Relaxed structures: Ti5Nb3C4

One point defect at a time was put into Ti5Nb3C4: C vacancy (site 3 of 3); Nb vacancy (site 2 of 2); B interstitial. The perfect cell has 24 atoms. Its lattice was held, and the atoms relaxed.

Ti5Nb3C4 (Cm), relaxed in r2SCAN+rVV10:
{"group": "Cm", "cell": {"a": 10.59, "b": 6.09, "c": 6.105, "beta": 125.03}, "sites": [["C", "2a", 0.121, 0, 0.3763], ["C", "2a", 0.1242, 0, 0.8694], ["C", "4b", 0.3727, 0.2542, 0.8757], ["Nb", "2a", 0.3739, 0, 0.624], ["Nb", "4b", 0.1237, 0.2491, 0.1236], ["Ti", "2a", 0.3699, 0, 0.1113], ["Ti", "2a", 0.379, 0.5, 0.1223], ["Ti", "2a", 0.3792, 0.5, 0.6375], ["Ti", "4b", 0.13, 0.2423, 0.6303]]}

A neutral C vacancy (site 3 of 3) in Ti5Nb3C4 (Cm), 24-atom cell, relaxed in r2SCAN:
23
Lattice="0 -6.1048 0 5.3051 3.0524 0.0126 -1.7449 -3.0524 10.0155" pbc="T T T"
C 0.926 -4.6 0.627
C 0.926 -1.505 0.627
C 3.545 -3.052 0.664
Ti 0.022 -6.105 1.801
Ti 2.614 -4.515 1.877
Nb 0.007 -3.052 1.908
Ti 2.614 -1.59 1.877
C 1.795 -3.052 3.137
Nb 0.871 -4.6 4.41
Ti 3.442 -3.052 4.426
Nb 0.871 -1.505 4.41
Ti 3.483 0 4.388
C 2.682 -4.561 5.64
C 2.682 -1.544 5.64
Ti -0.906 -7.609 6.852
Nb 1.814 -6.105 6.884
Ti -0.906 -4.6 6.852
Ti 1.789 -3.052 6.86
C 3.648 0 8.114
Nb 2.723 -4.6 9.391
Ti -0.001 -3.052 9.397
Nb 2.723 -1.505 9.391
Ti 0.05 -6.105 9.488

A neutral C vacancy (site 3 of 3) in Ti5Nb3C4 (Cm), 24-atom cell, relaxed in PBEsol:
23
Lattice="0 -6.0603 0 5.2619 3.0302 0.011 -1.7334 -3.0302 9.9378" pbc="T T T"
C 0.918 -4.564 0.623
C 0.918 -1.496 0.623
C 3.518 -3.03 0.657
Ti 0.023 -6.06 1.795
Ti 2.597 -4.484 1.864
Nb 0.009 -3.03 1.886
Ti 2.597 -1.576 1.864
C 1.771 -3.03 3.116
Nb 0.856 -4.563 4.376
Ti 3.416 -3.03 4.386
Nb 0.856 -1.497 4.376
Ti 3.451 0 4.354
C 2.653 -4.528 5.594
C 2.653 -1.532 5.594
Ti -0.895 -7.555 6.796
Nb 1.804 -6.06 6.832
Ti -0.895 -4.566 6.796
Ti 1.771 -3.03 6.808
C 3.614 0 8.049
Nb 2.697 -4.566 9.317
Ti 0.003 -3.03 9.325
Nb 2.697 -1.495 9.317
Ti 0.047 -6.06 9.409

A neutral C vacancy (site 3 of 3) in Ti5Nb3C4 (Cm), 24-atom cell, relaxed in r2SCAN+rVV10:
23
Lattice="0 -6.0902 0 5.2949 3.0451 0.0134 -1.7398 -3.0451 9.9931" pbc="T T T"
C 0.926 -4.59 0.626
C 0.926 -1.501 0.626
C 3.539 -3.045 0.664
Ti 0.022 -6.09 1.801
Ti 2.611 -4.508 1.875
Nb 0.004 -3.045 1.904
Ti 2.611 -1.582 1.875
C 1.792 -3.045 3.13
Nb 0.866 -4.589 4.401
Ti 3.439 -3.045 4.413
Nb 0.866 -1.501 4.401
Ti 3.478 0 4.376
C 2.678 -4.55 5.628
C 2.678 -1.541 5.628
Ti -0.9 -7.589 6.838
Ti -0.9 -4.592 6.838
Ti 1.782 -3.045 6.846
Nb 1.809 -6.09 6.872
C 3.644 0 8.096
Nb 2.718 -4.586 9.37
Ti 0.005 -3.045 9.375
Nb 2.718 -1.504 9.37
Ti 0.053 -6.09 9.462

A neutral Nb vacancy (site 2 of 2) in Ti5Nb3C4 (Cm), 24-atom cell, relaxed in r2SCAN:
23
Lattice="0 -6.1048 0 5.3051 3.0524 0.0126 -1.7449 -3.0524 10.0155" pbc="T T T"
C 0.872 -4.586 0.621
C 3.503 -3.052 0.619
C 0.872 -1.518 0.621
Ti -0.023 -6.105 1.777
Ti 2.598 -4.518 1.843
Ti 2.598 -1.587 1.843
Nb 0.01 -3.052 1.892
C 1.805 -3.052 3.139
Ti 3.546 -3.052 4.349
Nb 0.972 -4.559 4.451
Nb 0.972 -1.545 4.451
Ti 3.531 0 4.541
C 2.724 -4.527 5.623
C 2.724 -1.578 5.623
C 0.041 -3.052 5.713
Ti 1.835 -3.052 6.806
Ti -0.96 -7.73 6.863
Ti -0.96 -4.48 6.863
C 3.588 0 8.143
Nb 2.689 -4.633 9.354
Ti -0.018 -3.052 9.446
Nb 2.689 -1.471 9.354
Ti 0.011 -6.105 9.496

A neutral Nb vacancy (site 2 of 2) in Ti5Nb3C4 (Cm), 24-atom cell, relaxed in PBEsol:
23
Lattice="0 -6.0603 0 5.2619 3.0302 0.011 -1.7334 -3.0302 9.9378" pbc="T T T"
C 0.865 -4.552 0.612
C 3.478 -3.03 0.614
C 0.865 -1.508 0.612
Ti -0.024 -6.06 1.768
Ti 2.578 -4.487 1.83
Ti 2.578 -1.574 1.83
Nb 0.008 -3.03 1.873
C 1.782 -3.03 3.116
Ti 3.512 -3.03 4.314
Nb 0.957 -4.529 4.417
Nb 0.957 -1.531 4.417
Ti 3.505 0 4.499
C 2.695 -4.503 5.589
C 2.695 -1.557 5.589
C 0.037 -3.03 5.662
Ti -0.938 -7.664 6.811
Ti -0.938 -4.456 6.811
Ti 1.815 -3.03 6.763
C 3.552 0 8.069
Nb 2.663 -4.596 9.277
Nb 2.663 -1.465 9.277
Ti 0.01 -6.06 9.411
Ti -0.017 -3.03 9.372

A neutral Nb vacancy (site 2 of 2) in Ti5Nb3C4 (Cm), 24-atom cell, relaxed in r2SCAN+rVV10:
23
Lattice="0 -6.0902 0 5.2949 3.0451 0.0134 -1.7398 -3.0451 9.9931" pbc="T T T"
C 0.87 -4.576 0.619
C 3.495 -3.045 0.619
C 0.87 -1.515 0.619
Ti -0.024 -6.09 1.777
Ti 2.594 -4.511 1.841
Ti 2.594 -1.579 1.841
Nb 0.003 -3.045 1.891
C 1.802 -3.045 3.133
Ti 3.543 -3.045 4.338
Nb 0.969 -4.553 4.441
Nb 0.969 -1.537 4.441
Ti 3.528 0 4.526
C 2.72 -4.518 5.614
C 2.72 -1.572 5.614
C 0.042 -3.045 5.7
Ti -0.95 -7.706 6.849
Ti -0.95 -4.475 6.849
Ti 1.832 -3.045 6.796
C 3.583 0 8.123
Nb 2.682 -4.619 9.331
Nb 2.682 -1.471 9.331
Ti -0.014 -3.045 9.423
Ti 0.011 -6.09 9.471

A neutral B interstitial in Ti5Nb3C4 (Cm), 24-atom cell, relaxed in r2SCAN:
25
Lattice="0 -6.1048 0 5.3051 3.0524 0.0126 -1.7449 -3.0524 10.0155" pbc="T T T"
C 0.911 -4.582 0.587
C 3.535 -3.052 0.625
C 0.911 -1.523 0.587
Ti 0.046 -6.105 1.781
Nb 0.031 -3.052 1.846
Ti 2.605 -4.509 1.852
Ti 2.605 -1.596 1.852
C 1.81 -3.052 3.128
B 1.85 0 3.09
Nb 0.925 -4.553 4.399
Ti 3.475 -3.052 4.432
Nb 0.925 -1.552 4.399
Ti 3.531 0 4.503
C 2.683 -4.544 5.674
C -0.01 -3.052 5.711
C 2.683 -1.561 5.674
Ti -0.912 -7.672 6.872
Nb 1.793 -6.105 6.915
Ti -0.912 -4.537 6.872
Ti 1.764 -3.052 6.858
C 3.6 0 8.145
Ti 0.039 -6.105 9.439
Nb 2.679 -4.581 9.401
Ti -0.035 -3.052 9.402
Nb 2.679 -1.523 9.401

A neutral B interstitial in Ti5Nb3C4 (Cm), 24-atom cell, relaxed in PBEsol:
25
Lattice="0 -6.0603 0 5.2619 3.0302 0.011 -1.7334 -3.0302 9.9378" pbc="T T T"
C 0.899 -4.547 0.587
C 3.503 -3.03 0.615
C 0.899 -1.513 0.587
Ti 0.038 -6.06 1.768
Ti 2.587 -4.477 1.833
Nb 0.026 -3.03 1.838
Ti 2.587 -1.583 1.833
C 1.793 -3.03 3.102
B 1.832 0 3.064
Nb 0.915 -4.518 4.368
Ti 3.454 -3.03 4.391
Nb 0.915 -1.542 4.368
Ti 3.506 0 4.465
C 2.661 -4.513 5.627
C 2.661 -1.547 5.627
C -0.011 -3.03 5.668
Ti -0.903 -7.612 6.824
Ti -0.903 -4.509 6.824
Ti 1.752 -3.03 6.808
Nb 1.78 -6.06 6.855
C 3.563 0 8.081
Nb 2.653 -4.546 9.323
Ti -0.034 -3.03 9.329
Nb 2.653 -1.514 9.323
Ti 0.031 -6.06 9.361

A neutral B interstitial in Ti5Nb3C4 (Cm), 24-atom cell, relaxed in r2SCAN+rVV10:
25
Lattice="0 -6.0902 0 5.2949 3.0451 0.0134 -1.7398 -3.0451 9.9931" pbc="T T T"
C 0.91 -4.571 0.586
C 3.528 -3.045 0.624
C 0.91 -1.519 0.586
Ti 0.044 -6.09 1.779
Ti 2.602 -4.499 1.847
Nb 0.027 -3.045 1.844
Ti 2.602 -1.591 1.847
C 1.808 -3.045 3.121
B 1.849 0 3.083
Nb 0.922 -4.543 4.39
Ti 3.473 -3.045 4.419
Nb 0.922 -1.547 4.39
Ti 3.526 0 4.492
C 2.68 -4.533 5.662
C -0.01 -3.045 5.7
C 2.68 -1.557 5.662
Ti 1.761 -3.045 6.847
Ti -0.908 -7.649 6.859
Nb 1.787 -6.09 6.902
Ti -0.908 -4.531 6.859
C 3.595 0 8.128
Ti 0.04 -6.09 9.414
Nb 2.674 -4.567 9.379
Ti -0.03 -3.045 9.38
Nb 2.674 -1.523 9.379
